Relaxed structures: HfTiCo3GeSi3

Shear strain was applied to HfTiCo3GeSi3 between [010] and [001]. The strain is the decrease of the right angle between them, in hundredths of a radian. Indices refer to the conventional cell of the ordered crystal (Pm). Only the atoms relaxed in the strained cells.

HfTiCo3GeSi3 (Pm), relaxed in PBEsol (SIESTA):
{"group": "Pm", "cell": {"a": 5.863, "b": 3.899, "c": 5.897, "beta": 117.82}, "sites": [["Co", "1a", 0.2257, 0, 0.9744], ["Co", "1a", 0.7543, 0, 0.7562], ["Co", "1a", 0.9725, 0, 0.226], ["Ge", "1b", 0.51, 0.5, 0.5058], ["Hf", "1b", 0.5455, 0.5, 0.993], ["Si", "1a", 0.3101, 0, 0.6357], ["Si", "1a", 0.6519, 0, 0.3317], ["Si", "1b", 0.0378, 0.5, 0.0322], ["Ti", "1b", 0.9922, 0.5, 0.5449]]}

HfTiCo3GeSi3 (Pm), +2.25% shear strain between [010] and [001], relaxed in PBE (VASP):
9
Lattice="3.8994 0.0439 0 -0.0675 -5.9977 -0.0045 0.0319 2.8336 -5.2407" pbc="T T T"
Si 1.907 -3.039 -5.011
Co 0.029 2.034 -4.06
Si 0.011 -0.22 -3.634
Ge 1.94 -1.581 -2.615
Hf 1.978 1.24 -2.348
Si -0.032 -3.035 -1.811
Co 3.879 -0.731 -1.297
Co 3.827 -4.527 -0.15
Ti 1.917 -2.622 -0.054

HfTiCo3GeSi3 (Pm), +2.25% shear strain between [010] and [001], relaxed in PBEsol (SIESTA):
9
Lattice="3.899 0.0431 0.0002 -0.0675 -5.8961 -0.0297 0.0319 2.7635 -5.1726" pbc="T T T"
Si 1.907 -3.025 -5.006
Co 0.03 1.99 -4.005
Si 0.01 -0.242 -3.58
Ge 1.938 -1.541 -2.552
Hf 1.98 1.236 -2.351
Si -0.031 -2.979 -1.818
Co 3.879 -0.716 -1.277
Co 3.825 -4.445 -0.164
Ti 1.915 -2.638 -0.054

HfTiCo3GeSi3 (Pm), +4.5% shear strain between [010] and [001], relaxed in PBE (VASP):
9
Lattice="3.8994 0.0877 0.0001 -0.1349 -5.9977 -0.0045 0.0638 2.8336 -5.2407" pbc="T T T"
Si 1.865 -3.018 -5.013
Co 0.058 2.035 -4.059
Si 0.021 -0.221 -3.636
Ge 1.93 -1.558 -2.615
Hf 2.007 1.264 -2.349
Si -0.064 -3.036 -1.808
Co 3.86 -0.688 -1.296
Co 3.755 -4.484 -0.15
Ti 1.882 -2.599 -0.055

HfTiCo3GeSi3 (Pm), +4.5% shear strain between [010] and [001], relaxed in PBEsol (SIESTA):
9
Lattice="3.899 0.0863 0.0004 -0.1349 -5.8961 -0.0297 0.0638 2.7635 -5.1726" pbc="T T T"
Si 1.866 -3.002 -5.003
Co 0.061 1.989 -4.005
Si 0.018 -0.243 -3.584
Ge 1.926 -1.518 -2.551
Hf 2.011 1.257 -2.349
Si -0.062 -2.981 -1.816
Co 3.857 -0.674 -1.278
Co 3.755 -4.403 -0.165
Ti 1.879 -2.612 -0.057

HfTiCo3GeSi3 (Pm), +6.75% shear strain between [010] and [001], relaxed in PBE (VASP):
9
Lattice="3.8994 0.1316 0.0001 -0.2024 -5.9977 -0.0045 0.0958 2.8336 -5.2407" pbc="T T T"
Si 1.823 -2.998 -5.016
Co 0.086 2.038 -4.056
Si 0.03 -0.223 -3.64
Ge 1.922 -1.534 -2.615
Hf 2.035 1.288 -2.35
Si -0.096 -3.037 -1.802
Co 3.842 -0.646 -1.295
Co 3.683 -4.442 -0.149
Ti 1.846 -2.576 -0.057

HfTiCo3GeSi3 (Pm), +6.75% shear strain between [010] and [001], relaxed in PBEsol (SIESTA):
9
Lattice="3.899 0.1294 0.0007 -0.2024 -5.8961 -0.0297 0.0958 2.7635 -5.1726" pbc="T T T"
Si 1.824 -2.981 -5.004
Co 0.089 1.992 -4.002
Si 0.027 -0.244 -3.588
Ge 1.917 -1.496 -2.554
Hf 2.042 1.281 -2.348
Si -0.093 -2.982 -1.811
Co 3.839 -0.633 -1.276
Co 3.68 -4.362 -0.164
Ti 1.844 -2.587 -0.059
